Relaxed structures: WSiC2

Biaxial strain was applied to WSiC2 in the (10-10) plane. Positive strain is tensile. Indices refer to the conventional cell of the ordered crystal (P3m1). The atoms and the rest of the lattice relaxed, so that the only stress is the imposed one.

WSiC2 (P3m1), relaxed in PBE (VASP):
{"group": "P3m1", "cell": {"a": 3.115, "c": 11.151}, "sites": [["C", "1a", 0, 0, 0.7773], ["C", "1b", "1/3", "2/3", 0.0028], ["C", "1b", "1/3", "2/3", 0.5072], ["C", "1c", "2/3", "1/3", 0.2305], ["Si", "1a", 0, 0, 0.9488], ["Si", "1b", "1/3", "2/3", 0.1765], ["W", "1b", "1/3", "2/3", 0.6882], ["W", "1c", "2/3", "1/3", 0.4207]]}

WSiC2 (P3m1), -2.4% biaxial strain in the (10-10) plane, relaxed in PBE (VASP):
{"group": "Cm", "cell": {"a": 5.501, "b": 3.04, "c": 10.883, "beta": 90.11}, "sites": [["C", "2a", 0.0022, 0, 0.7768], ["C", "2a", 0.1631, 0.5, 0.2293], ["C", "2a", 0.3351, 0, 0.0021], ["C", "2a", 0.3369, 0, 0.5075], ["Si", "2a", 0.0052, 0, 0.9491], ["Si", "2a", 0.334, 0, 0.1769], ["W", "2a", 0.1623, 0.5, 0.4211], ["W", "2a", 0.3278, 0, 0.6894]]}

WSiC2 (P3m1), -1.2% biaxial strain in the (10-10) plane, relaxed in PBE (VASP):
{"group": "Cm", "cell": {"a": 5.443, "b": 3.078, "c": 11.017, "beta": 90.19}, "sites": [["C", "2a", 0.1655, 0.5, 0.2299], ["C", "2a", 0.3341, 0, 0.0026], ["C", "2a", 0.3366, 0, 0.5072], ["C", "2a", 0.4996, 0.5, 0.7773], ["Si", "2a", 0.0021, 0, 0.949], ["Si", "2a", 0.3338, 0, 0.1766], ["W", "2a", 0.1657, 0.5, 0.4207], ["W", "2a", 0.3293, 0, 0.6887]]}

WSiC2 (P3m1), +1.2% biaxial strain in the (10-10) plane, relaxed in PBE (VASP):
{"group": "Cm", "cell": {"a": 5.354, "b": 3.152, "c": 11.284, "beta": 90.14}, "sites": [["C", "2a", 0.1673, 0.5, 0.003], ["C", "2a", 0.1695, 0.5, 0.5072], ["C", "2a", 0.3318, 0, 0.2312], ["C", "2a", 0.5, 0.5, 0.7771], ["Si", "2a", 0.0019, 0, 0.9485], ["Si", "2a", 0.1668, 0.5, 0.1765], ["W", "2a", 0.1637, 0.5, 0.6877], ["W", "2a", 0.3325, 0, 0.4208]]}

WSiC2 (P3m1), +2.4% biaxial strain in the (10-10) plane, relaxed in PBE (VASP):
{"group": "Cm", "cell": {"a": 5.315, "b": 3.19, "c": 11.418, "beta": 90.4}, "sites": [["C", "2a", 0.1677, 0.5, 0.003], ["C", "2a", 0.1727, 0.5, 0.5072], ["C", "2a", 0.3314, 0, 0.2318], ["C", "2a", 0.4992, 0.5, 0.7767], ["Si", "2a", 0.0033, 0, 0.9483], ["Si", "2a", 0.1675, 0.5, 0.1766], ["W", "2a", 0.1597, 0.5, 0.6873], ["W", "2a", 0.3318, 0, 0.421]]}

WSiC2 (P3m1), +2.4% biaxial strain in the (10-10) plane, other dimensions held, relaxed in PBE (VASP):
{"group": "Cm", "cell": {"a": 5.395, "b": 3.19, "c": 11.418, "beta": 90.0}, "sites": [["C", "2a", 0.0008, 0, 0.7757], ["C", "2a", 0.168, 0.5, 0.5071], ["C", "2a", 0.168, 0.5, 0.0026], ["C", "2a", 0.3318, 0, 0.2321], ["Si", "2a", 0.0029, 0, 0.9481], ["Si", "2a", 0.1671, 0.5, 0.177], ["W", "2a", 0.1636, 0.5, 0.6876], ["W", "2a", 0.3311, 0, 0.4219]]}
